Relaxed structures: SiO2

In SiO2, every Si atom was replaced by C, Ti, Ge or Sn. Each began in the structure of SiO2, and the atoms and the lattice relaxed within its symmetry.

GeO2 (P6222), unstable to distortion according to a learned potential, relaxed in AM05 (SIESTA):
{"group": "P6_222", "cell": {"a": 5.377, "c": 5.961}, "sites": [["Ge", "3c", 0, 0.5, "2/3"], ["O", "6j", 0.1904, 0.3807, 0.5]]}

SnO2 (P6222), unstable to distortion according to a learned potential, relaxed in AM05 (SIESTA):
{"group": "P6_222", "cell": {"a": 5.964, "c": 6.648}, "sites": [["O", "6j", 0.1876, 0.3751, 0.5], ["Sn", "3c", 0, 0.5, "2/3"]]}
